Relaxed structures: MgRh4Zn2In

In MgRh4Zn2In, one Mg atom in 4 was replaced by Al, Cd or Au. All runs used one cell of 32 atoms, in which the atoms and the lattice relaxed.

MgRh4Zn2In (P4/mmm), relaxed in r2SCAN:
{"group": "P4/mmm", "cell": {"a": 4.338, "c": 6.132}, "sites": [["In", "1d", 0.5, 0.5, 0.5], ["Mg", "1a", 0, 0, 0], ["Rh", "4i", 0, 0.5, 0.2457], ["Zn", "1b", 0, 0, 0.5], ["Zn", "1c", 0.5, 0.5, 0]]}

MgRh4Zn2In (P4/mmm), relaxed in PBEsol:
{"group": "P4/mmm", "cell": {"a": 4.321, "c": 6.106}, "sites": [["In", "1d", 0.5, 0.5, 0.5], ["Mg", "1a", 0, 0, 0], ["Rh", "4i", 0, 0.5, 0.2459], ["Zn", "1b", 0, 0, 0.5], ["Zn", "1c", 0.5, 0.5, 0]]}

MgRh4Zn2In (P4/mmm), relaxed in r2SCAN+SOC:
{"group": "P4/mmm", "cell": {"a": 4.338, "c": 6.132}, "sites": [["In", "1d", 0.5, 0.5, 0.5], ["Mg", "1a", 0, 0, 0], ["Rh", "4i", 0, 0.5, 0.2457], ["Zn", "1b", 0, 0, 0.5], ["Zn", "1c", 0.5, 0.5, 0]]}

MgRh4Zn2In (P4/mmm), relaxed in HSE06:
{"group": "P4/mmm", "cell": {"a": 4.34, "c": 6.133}, "sites": [["In", "1d", 0.5, 0.5, 0.5], ["Mg", "1a", 0, 0, 0], ["Rh", "4i", 0, 0.5, 0.2459], ["Zn", "1b", 0, 0, 0.5], ["Zn", "1c", 0.5, 0.5, 0]]}

Al substituting for Mg in MgRh4Zn2In (P4/mmm), 1 in 4, relaxed in r2SCAN:
{"group": "I4/mmm", "cell": {"a": 8.654, "c": 12.252}, "sites": [["Al", "2a", 0, 0, 0], ["In", "8f", 0.25, 0.25, 0.25], ["Mg", "2b", 0, 0, 0.5], ["Mg", "4c", 0, 0.5, 0], ["Rh", "16n", 0, 0.2434, 0.1201], ["Rh", "16n", 0, 0.2511, 0.3766], ["Zn", "4d", 0, 0.5, 0.25], ["Zn", "4e", 0, 0, 0.2527], ["Zn", "8h", 0.2478, 0.2478, 0.5]]}

Al substituting for Mg in MgRh4Zn2In (P4/mmm), 1 in 4, relaxed in PBEsol:
{"group": "I4/mmm", "cell": {"a": 8.621, "c": 12.203}, "sites": [["Al", "2a", 0, 0, 0], ["In", "8f", 0.25, 0.25, 0.25], ["Mg", "2b", 0, 0, 0.5], ["Mg", "4c", 0, 0.5, 0], ["Rh", "16n", 0, 0.2434, 0.1202], ["Rh", "16n", 0, 0.2511, 0.3765], ["Zn", "4d", 0, 0.5, 0.25], ["Zn", "4e", 0, 0, 0.2527], ["Zn", "8h", 0.2478, 0.2478, 0.5]]}

Al substituting for Mg in MgRh4Zn2In (P4/mmm), 1 in 4, relaxed in r2SCAN+SOC:
{"group": "I4/mmm", "cell": {"a": 8.654, "c": 12.253}, "sites": [["Al", "2a", 0, 0, 0], ["In", "8f", 0.25, 0.25, 0.25], ["Mg", "2b", 0, 0, 0.5], ["Mg", "4c", 0, 0.5, 0], ["Rh", "16n", 0, 0.2434, 0.1201], ["Rh", "16n", 0, 0.2511, 0.3766], ["Zn", "4d", 0, 0.5, 0.25], ["Zn", "4e", 0, 0, 0.2527], ["Zn", "8h", 0.2478, 0.2478, 0.5]]}

Al substituting for Mg in MgRh4Zn2In (P4/mmm), 1 in 4, relaxed in HSE06:
{"group": "I4/mmm", "cell": {"a": 8.656, "c": 12.253}, "sites": [["Al", "2a", 0, 0, 0], ["In", "8f", 0.25, 0.25, 0.25], ["Mg", "2b", 0, 0, 0.5], ["Mg", "4c", 0, 0.5, 0], ["Rh", "16n", 0, 0.243, 0.1201], ["Rh", "16n", 0, 0.2511, 0.3764], ["Zn", "4d", 0, 0.5, 0.25], ["Zn", "4e", 0, 0, 0.2527], ["Zn", "8h", 0.2477, 0.2477, 0.5]]}

Cd substituting for Mg in MgRh4Zn2In (P4/mmm), 1 in 4, relaxed in r2SCAN:
{"group": "I4/mmm", "cell": {"a": 8.701, "c": 12.287}, "sites": [["Cd", "2a", 0, 0, 0], ["In", "8f", 0.25, 0.25, 0.25], ["Mg", "2b", 0, 0, 0.5], ["Mg", "4c", 0, 0.5, 0], ["Rh", "16n", 0, 0.2499, 0.377], ["Rh", "16n", 0, 0.2533, 0.1242], ["Zn", "4d", 0, 0.5, 0.25], ["Zn", "4e", 0, 0, 0.251], ["Zn", "8h", 0.249, 0.249, 0.5]]}

Cd substituting for Mg in MgRh4Zn2In (P4/mmm), 1 in 4, relaxed in PBEsol:
{"group": "I4/mmm", "cell": {"a": 8.665, "c": 12.236}, "sites": [["Cd", "2a", 0, 0, 0], ["In", "8f", 0.25, 0.25, 0.25], ["Mg", "2b", 0, 0, 0.5], ["Mg", "4c", 0, 0.5, 0], ["Rh", "16n", 0, 0.25, 0.3769], ["Rh", "16n", 0, 0.2529, 0.1241], ["Zn", "4d", 0, 0.5, 0.25], ["Zn", "4e", 0, 0, 0.2509], ["Zn", "8h", 0.249, 0.249, 0.5]]}

Cd substituting for Mg in MgRh4Zn2In (P4/mmm), 1 in 4, relaxed in r2SCAN+SOC:
{"group": "I4/mmm", "cell": {"a": 8.702, "c": 12.287}, "sites": [["Cd", "2a", 0, 0, 0], ["In", "8f", 0.25, 0.25, 0.25], ["Mg", "2b", 0, 0, 0.5], ["Mg", "4c", 0, 0.5, 0], ["Rh", "16n", 0, 0.2499, 0.377], ["Rh", "16n", 0, 0.2533, 0.1242], ["Zn", "4d", 0, 0.5, 0.25], ["Zn", "4e", 0, 0, 0.251], ["Zn", "8h", 0.249, 0.249, 0.5]]}

Cd substituting for Mg in MgRh4Zn2In (P4/mmm), 1 in 4, relaxed in HSE06:
{"group": "I4/mmm", "cell": {"a": 8.706, "c": 12.292}, "sites": [["Cd", "2a", 0, 0, 0], ["In", "8f", 0.25, 0.25, 0.25], ["Mg", "2b", 0, 0, 0.5], ["Mg", "4c", 0, 0.5, 0], ["Rh", "16n", 0, 0.2498, 0.377], ["Rh", "16n", 0, 0.2537, 0.1245], ["Zn", "4d", 0, 0.5, 0.25], ["Zn", "4e", 0, 0, 0.2507], ["Zn", "8h", 0.2492, 0.2492, 0.5]]}

Au substituting for Mg in MgRh4Zn2In (P4/mmm), 1 in 4, relaxed in r2SCAN:
{"group": "I4/mmm", "cell": {"a": 8.694, "c": 12.283}, "sites": [["Au", "2a", 0, 0, 0], ["In", "8f", 0.25, 0.25, 0.25], ["Mg", "2b", 0, 0, 0.5], ["Mg", "4c", 0, 0.5, 0], ["Rh", "16n", 0, 0.2501, 0.3768], ["Rh", "16n", 0, 0.2514, 0.1232], ["Zn", "4d", 0, 0.5, 0.25], ["Zn", "4e", 0, 0, 0.2509], ["Zn", "8h", 0.2488, 0.2488, 0.5]]}

Au substituting for Mg in MgRh4Zn2In (P4/mmm), 1 in 4, relaxed in PBEsol:
{"group": "I4/mmm", "cell": {"a": 8.657, "c": 12.235}, "sites": [["Au", "2a", 0, 0, 0], ["In", "8f", 0.25, 0.25, 0.25], ["Mg", "2b", 0, 0, 0.5], ["Mg", "4c", 0, 0.5, 0], ["Rh", "16n", 0, 0.2504, 0.3766], ["Rh", "16n", 0, 0.2507, 0.1231], ["Zn", "4d", 0, 0.5, 0.25], ["Zn", "4e", 0, 0, 0.251], ["Zn", "8h", 0.2488, 0.2488, 0.5]]}

Au substituting for Mg in MgRh4Zn2In (P4/mmm), 1 in 4, relaxed in r2SCAN+SOC:
{"group": "I4/mmm", "cell": {"a": 8.692, "c": 12.284}, "sites": [["Au", "2a", 0, 0, 0], ["In", "8f", 0.25, 0.25, 0.25], ["Mg", "2b", 0, 0, 0.5], ["Mg", "4c", 0, 0.5, 0], ["Rh", "16n", 0, 0.2502, 0.3767], ["Rh", "16n", 0, 0.251, 0.1231], ["Zn", "4d", 0, 0.5, 0.25], ["Zn", "4e", 0, 0, 0.251], ["Zn", "8h", 0.2487, 0.2487, 0.5]]}

Au substituting for Mg in MgRh4Zn2In (P4/mmm), 1 in 4, relaxed in HSE06:
{"group": "I4/mmm", "cell": {"a": 8.696, "c": 12.281}, "sites": [["Au", "2a", 0, 0, 0], ["In", "8f", 0.25, 0.25, 0.25], ["Mg", "2b", 0, 0, 0.5], ["Mg", "4c", 0, 0.5, 0], ["Rh", "16n", 0, 0.2495, 0.3769], ["Rh", "16n", 0, 0.2521, 0.1236], ["Zn", "4d", 0, 0.5, 0.25], ["Zn", "4e", 0, 0, 0.2499], ["Zn", "8h", 0.2496, 0.2496, 0.5]]}
